Relaxed structures: Rb2CdZnF6

In Rb2CdZnF6, one Cd atom in 4 was replaced by In or Hg. All runs used one cell of 40 atoms, in which the atoms and the lattice relaxed.

Rb2CdZnF6 (Fm-3m), relaxed in PBEsol+D3(BJ) (SIESTA):
{"group": "Fm-3m", "cell": {"a": 8.456}, "sites": [["Cd", "4a", 0, 0, 0], ["F", "24e", 0, 0, 0.2607], ["Rb", "8c", 0.25, 0.25, 0.25], ["Zn", "4b", 0, 0, 0.5]]}

In substituting for Cd in Rb2CdZnF6 (Fm-3m), 1 in 4, spin-polarized, relaxed in r2SCAN (VASP):
{"group": "Pm-3m", "cell": {"a": 8.555}, "sites": [["Cd", "3c", 0, 0.5, 0.5], ["F", "6e", 0, 0, 0.2629], ["F", "6f", 0.2617, 0.5, 0.5], ["F", "12h", 0, 0.2392, 0.5], ["In", "1a", 0, 0, 0], ["Rb", "8g", 0.2522, 0.2522, 0.2522], ["Zn", "1b", 0.5, 0.5, 0.5], ["Zn", "3d", 0, 0, 0.5]]}

In substituting for Cd in Rb2CdZnF6 (Fm-3m), 1 in 4, spin-polarized, relaxed in PBEsol (GPAW):
{"group": "Pm-3m", "cell": {"a": 8.528}, "sites": [["Cd", "3c", 0, 0.5, 0.5], ["F", "6e", 0, 0, 0.2569], ["F", "6f", 0.261, 0.5, 0.5], ["F", "12h", 0, 0.2387, 0.5], ["In", "1a", 0, 0, 0], ["Rb", "8g", 0.2531, 0.2531, 0.2531], ["Zn", "1b", 0.5, 0.5, 0.5], ["Zn", "3d", 0, 0, 0.5]]}

Hg substituting for Cd in Rb2CdZnF6 (Fm-3m), 1 in 4, relaxed in r2SCAN (VASP):
{"group": "Pm-3m", "cell": {"a": 8.555}, "sites": [["Cd", "3c", 0, 0.5, 0.5], ["F", "6e", 0, 0, 0.2666], ["F", "6f", 0.2614, 0.5, 0.5], ["F", "12h", 0, 0.2394, 0.5], ["Hg", "1a", 0, 0, 0], ["Rb", "8g", 0.2506, 0.2506, 0.2506], ["Zn", "1b", 0.5, 0.5, 0.5], ["Zn", "3d", 0, 0, 0.5]]}

Hg substituting for Cd in Rb2CdZnF6 (Fm-3m), 1 in 4, relaxed in PBEsol (GPAW):
{"group": "Pm-3m", "cell": {"a": 8.534}, "sites": [["Cd", "3c", 0, 0.5, 0.5], ["F", "6e", 0, 0, 0.2664], ["F", "6f", 0.2609, 0.5, 0.5], ["F", "12h", 0, 0.2401, 0.5], ["Hg", "1a", 0, 0, 0], ["Rb", "8g", 0.2508, 0.2508, 0.2508], ["Zn", "1b", 0.5, 0.5, 0.5], ["Zn", "3d", 0, 0, 0.5]]}

Hg substituting for Cd in Rb2CdZnF6 (Fm-3m), 1 in 4, relaxed in PBEsol+D3(BJ) (SIESTA):
{"group": "Pm-3m", "cell": {"a": 8.488}, "sites": [["Cd", "3c", 0, 0.5, 0.5], ["F", "6e", 0, 0, 0.2661], ["F", "6f", 0.2611, 0.5, 0.5], ["F", "12h", 0, 0.2399, 0.5], ["Hg", "1a", 0, 0, 0], ["Rb", "8g", 0.2509, 0.2509, 0.2509], ["Zn", "1b", 0.5, 0.5, 0.5], ["Zn", "3d", 0, 0, 0.5]]}
